Relaxed structures: Na2LaYSe4

One point defect at a time was put into Na2LaYSe4: Na vacancy (site 2 of 2); La-on-Y antisite; La interstitial. The perfect cell has 32 atoms. Its lattice was held, and the atoms relaxed.

A neutral Na vacancy (site 2 of 2) in Na2LaYSe4 (P2/m), 32-atom cell, spin-polarized, relaxed in r2SCAN:
{"group": "C2/m", "cell": {"a": 16.986, "b": 8.5, "c": 12.019, "beta": 90.16}, "sites": [["La", "2a", 0, 0, 0], ["La", "2b", 0, 0.5, 0], ["La", "4i", 0.2464, 0, 0.4981], ["Na", "2d", 0, 0.5, 0.5], ["Na", "4i", 0.2499, 0, 0.9993], ["Na", "8j", 0.1231, 0.2486, 0.2538], ["Se", "4i", 0.0086, 0.5, 0.7507], ["Se", "4i", 0.0097, 0, 0.7519], ["Se", "4i", 0.2422, 0, 0.7487], ["Se", "4i", 0.2426, 0.5, 0.7512], ["Se", "8j", 0.1238, 0.2504, 0.9907], ["Se", "8j", 0.1272, 0.2553, 0.5112], ["Y", "8j", 0.1252, 0.2492, 0.7492]]}

A neutral Na vacancy (site 2 of 2) in Na2LaYSe4 (P2/m), 32-atom cell, spin-polarized, relaxed in PBEsol:
{"group": "C2/m", "cell": {"a": 16.828, "b": 8.415, "c": 11.902, "beta": 90.04}, "sites": [["La", "2a", 0, 0, 0], ["La", "2b", 0, 0.5, 0], ["La", "4i", 0.2473, 0, 0.4982], ["Na", "2d", 0, 0.5, 0.5], ["Na", "4i", 0.25, 0, 0.9991], ["Na", "8j", 0.1228, 0.2481, 0.254], ["Se", "4i", 0.0093, 0.5, 0.751], ["Se", "4i", 0.0104, 0, 0.7516], ["Se", "4i", 0.2426, 0.5, 0.751], ["Se", "4i", 0.2426, 0, 0.7485], ["Se", "8j", 0.1235, 0.2503, 0.9908], ["Se", "8j", 0.1272, 0.2535, 0.5119], ["Y", "8j", 0.1256, 0.249, 0.7496]]}

A neutral La-on-Y antisite in Na2LaYSe4 (P2/m), 32-atom cell, relaxed in r2SCAN:
{"group": "C2/m", "cell": {"a": 16.986, "b": 8.5, "c": 12.019, "beta": 90.16}, "sites": [["La", "2a", 0, 0, 0], ["La", "8j", 0.1263, 0.2516, 0.748], ["Na", "2c", 0, 0, 0.5], ["Na", "2d", 0, 0.5, 0.5], ["Na", "4i", 0.2494, 0, 0.0004], ["Na", "8j", 0.1245, 0.2519, 0.2508], ["Se", "4i", 0.0017, 0.5, 0.7594], ["Se", "4i", 0.0029, 0, 0.7507], ["Se", "4i", 0.2488, 0, 0.7401], ["Se", "4i", 0.2495, 0, 0.2606], ["Se", "8j", 0.1202, 0.2585, 0.9982], ["Se", "8j", 0.1336, 0.2515, 0.4999], ["Y", "2b", 0, 0.5, 0], ["Y", "4i", 0.2494, 0, 0.5002]]}

A neutral La-on-Y antisite in Na2LaYSe4 (P2/m), 32-atom cell, relaxed in PBEsol:
{"group": "C2/m", "cell": {"a": 16.828, "b": 8.415, "c": 11.902, "beta": 90.04}, "sites": [["La", "2a", 0, 0, 0], ["La", "8j", 0.1265, 0.2517, 0.7479], ["Na", "2c", 0, 0, 0.5], ["Na", "2d", 0, 0.5, 0.5], ["Na", "4i", 0.2491, 0, 0.0005], ["Na", "8j", 0.1243, 0.2517, 0.2505], ["Se", "4i", 0.0021, 0.5, 0.7596], ["Se", "4i", 0.0034, 0, 0.7512], ["Se", "4i", 0.2486, 0, 0.74], ["Se", "4i", 0.2496, 0, 0.2608], ["Se", "8j", 0.12, 0.2584, 0.9977], ["Se", "8j", 0.1337, 0.2514, 0.5], ["Y", "2b", 0, 0.5, 0], ["Y", "4i", 0.2494, 0, 0.5002]]}

A neutral La interstitial in Na2LaYSe4 (P2/m), 32-atom cell, spin-polarized, relaxed in r2SCAN:
33
Lattice="0 8.5003 0 -4.9145 4.2501 -6.9265 -9.822 0 6.9266" pbc="T T T"
Se -3.746 10.497 -5.039
Se -3.72 6.246 -4.915
Y -2.603 4.084 -3.409
La -6.299 6.246 -3.404
Y -2.603 8.409 -3.409
La -6.301 10.497 -3.391
Se -1.378 1.996 -1.829
Se -8.809 6.246 -1.833
Se -1.442 6.246 -1.795
Se -8.868 10.497 -1.821
Se -4.964 4.095 -1.715
Se -4.964 8.398 -1.715
Na -13.673 6.246 -0.583
Na -3.775 1.996 0.018
Na -7.557 4.098 -0.038
Na -10.885 6.246 0.028
La -3.857 6.246 0.044
Na -7.557 8.395 -0.038
Na -11.25 10.497 -0.024
Na -0.286 4.442 0.15
Na -0.286 8.051 0.15
Se -6.149 1.996 1.779
Se -10.095 4.143 1.773
Se -2.68 4.107 1.801
Se -6.254 6.246 1.833
Se -10.095 8.35 1.773
Se -2.68 8.386 1.801
La -8.708 1.996 3.19
Y -5.047 4.112 3.477
La -8.755 6.246 3.463
Y -5.047 8.381 3.477
Se -7.462 4.084 5.1
Se -7.462 8.409 5.1

A neutral La interstitial in Na2LaYSe4 (P2/m), 32-atom cell, spin-polarized, relaxed in PBEsol:
33
Lattice="0 8.4146 0 -4.8617 4.2073 -6.8675 -9.7191 0 6.8694" pbc="T T T"
Se -3.706 10.391 -4.982
Se -3.679 6.183 -4.855
Y -2.578 4.041 -3.369
La -6.231 6.183 -3.375
Y -2.578 8.326 -3.369
La -6.235 10.391 -3.358
Se -1.361 1.976 -1.815
Se -8.714 6.183 -1.83
Se -1.431 6.183 -1.784
Se -8.775 10.391 -1.81
Se -4.915 4.058 -1.698
Se -4.915 8.309 -1.698
Na -13.523 6.183 -0.567
Na -3.726 1.976 0.016
Na -7.479 4.056 -0.035
Na -10.765 6.183 0.025
La -3.812 6.183 0.045
Na -7.479 8.31 -0.035
Na -11.136 10.391 -0.023
Na -0.282 4.399 0.151
Na -0.282 7.968 0.151
Se -6.08 1.976 1.76
Se -9.998 4.1 1.766
Se -2.651 4.069 1.79
Se -6.188 6.183 1.813
Se -9.998 8.267 1.766
Se -2.651 8.298 1.79
La -8.613 1.976 3.166
Y -4.995 4.073 3.439
La -8.667 6.183 3.427
Y -4.995 8.294 3.439
Se -7.38 4.049 5.043
Se -7.38 8.318 5.043
